CsBeCl3 (C2/m)

The starting structure is a calculated one from the Open Quantum Materials Database.

How was it computed?
HSE06: hybrid DFT (VASP), gave the structure
r2SCAN: meta-GGA DFT (VASP), relaxed for itself
PET-OMat-S: machine-learned potential, relaxed for itself
r2SCAN+D3(BJ): meta-GGA DFT (VASP), at the HSE06 geometry

Computing times, on virtual CPUs of a shared Intel Xeon server
Method | k-points | One run
HSE06 (VASP) | 2×2×3 | 3.9 min on 2 CPUs
r2SCAN (VASP) | 4×4×5 | 4.4 min on 1 CPU
r2SCAN+D3(BJ) (VASP) | 4×4×5 | 5.9 min on 1 CPU
TASK (VASP) | 4×4×5 | 4.6 min on 1 CPU
HSE12 (VASP) | 2×2×3 | 1.7 min on 4 CPUs
PET-OMat-S | n/a | under 1 s on 1 CPU
One run is the wall time to compute the 10-atom cell from scratch, at fixed geometry with those k-points, plus any analysis of its bands, orbitals and charges, which differs between methods. Semilocal runs correct the energies, forces and stresses of HSE06 (VASP) and HSE12 (VASP) for a coarse k-mesh, and a single run's time leaves them out.

The HSE06 k-mesh is coarse, which can put its gap about 0.05 eV off.

Where are the atoms?
The crystal is monoclinic, C2/m (No. 12), with a = 11.630 Å, b = 9.044 Å, c = 5.737 Å, β = 92.0°. Its sites are Be 4g (0, 0.347, 0); Cl 4i (0.4046, 0, 0.183), 8j (0.1001, 0.226, 0.210); Cs 4i (0.1759, 0, 0.721). Be has 4 Cl at 1.98 to 2.08 Å.

What does the calculation predict?
Property | Method and value
Band gap (eV) | HSE06 gives 7.00, r2SCAN gives 6.54, r2SCAN+D3(BJ) gives 6.36
Formation energy (eV/atom) | HSE06 gives −1.838, r2SCAN gives −1.973, PET-OMat-S gives −1.908
Volume per atom (Å³) | HSE06 gives 30.15, r2SCAN gives 28.70, PET-OMat-S gives 30.89
Bulk modulus (GPa) | PET-OMat-S gives 9
Harmonic-mean electron mass (m_e) | r2SCAN gives 0.422, r2SCAN+D3(BJ) gives 0.428
Harmonic-mean hole mass (m_e) | r2SCAN gives 4.47
Shear modulus (GPa) | PET-OMat-S gives 4
Debye temperature from elasticity (K) | PET-OMat-S gives 129
Highest TO phonon at Γ (cm⁻¹) | PET-OMat-S gives 606

In HSE06 the gap is indirect; the conduction edge is mainly Cl s and Cs s. TASK in the program VASP disagrees on the harmonic-mean electron mass, giving 0.966 m_e.

What is known of its stability?
At 0 K, PBEsol in the program GPAW finds no imaginary vibration at the zone centre.